Relaxed structures: W2S3Se

Sheets with different numbers of (001) layers were taken from layered W2S3Se, stacked as in the bulk. Indices refer to the conventional cell of the ordered crystal (Pm). On the hexagonal axes of the simpler crystal in which S and Se aren't told apart, (001) is of the type {0001}. Each sheet stands free in vacuum, and its atoms and in-plane lattice relaxed.

W2S3Se (Pm), relaxed in PBE+D3(BJ) (VASP):
{"group": "Pm", "cell": {"a": 5.516, "b": 3.189, "c": 12.398, "beta": 97.98}, "sites": [["S", "1a", 0.2862, 0, 0.8648], ["S", "1a", 0.3665, 0, 0.1198], ["S", "1a", 0.7999, 0, 0.3782], ["S", "1a", 0.8804, 0, 0.633], ["S", "1b", 0.3789, 0.5, 0.6308], ["S", "1b", 0.7867, 0.5, 0.8673], ["Se", "1b", 0.2965, 0.5, 0.364], ["Se", "1b", 0.8688, 0.5, 0.134], ["W", "1a", 0.509, 0, 0.5053], ["W", "1a", 0.9952, 0, 0.9931], ["W", "1b", 0.0043, 0.5, 0.5051], ["W", "1b", 0.49, 0.5, 0.9926]]}

A sheet of W2S3Se (Pm), 1 layer, relaxed in PBE+D3(BJ) (VASP):
6
Lattice="3.1903 0 0 0 5.5197 0 0 0 16.3052" pbc="T T F"
Se 1.595 4.57 6.496
S 0 1.812 6.672
W 1.595 2.718 8.233
W 0 5.504 8.232
S 0 1.813 9.808
S 1.595 4.57 9.779

A sheet of W2S3Se (Pm), 2 layers, relaxed in PBE+D3(BJ) (VASP):
12
Lattice="3.1894 0 0 0 5.5181 0 0 0 22.4544" pbc="T T F"
Se 1.595 4.571 6.482
S 0 1.813 6.657
W 1.595 2.719 8.218
W 0 5.505 8.218
S 0 1.815 9.79
S 1.595 4.57 9.762
S 1.595 2.728 12.693
S 0 5.489 12.664
W 1.595 0.876 14.234
W 0 3.661 14.236
S 0 5.488 15.796
Se 1.595 2.727 15.972

A sheet of W2S3Se (Pm), 3 layers, relaxed in PBE+D3(BJ) (VASP):
18
Lattice="3.1891 0 0 0 5.5167 0 0 0 28.5836" pbc="T T F"
Se 1.595 4.573 6.472
S 0 1.816 6.646
W 1.595 2.722 8.208
W 0 5.507 8.208
S 0 1.818 9.78
S 1.595 4.572 9.752
S 0 5.491 12.65
S 1.595 2.728 12.677
W 1.595 0.878 14.221
W 0 3.662 14.219
S 0 5.486 15.78
Se 1.595 2.732 15.954
Se 1.595 0.764 18.803
S 0 3.534 18.978
W 0 1.704 20.533
W 1.595 4.435 20.54
S 1.595 0.771 22.082
S 0 3.529 22.114
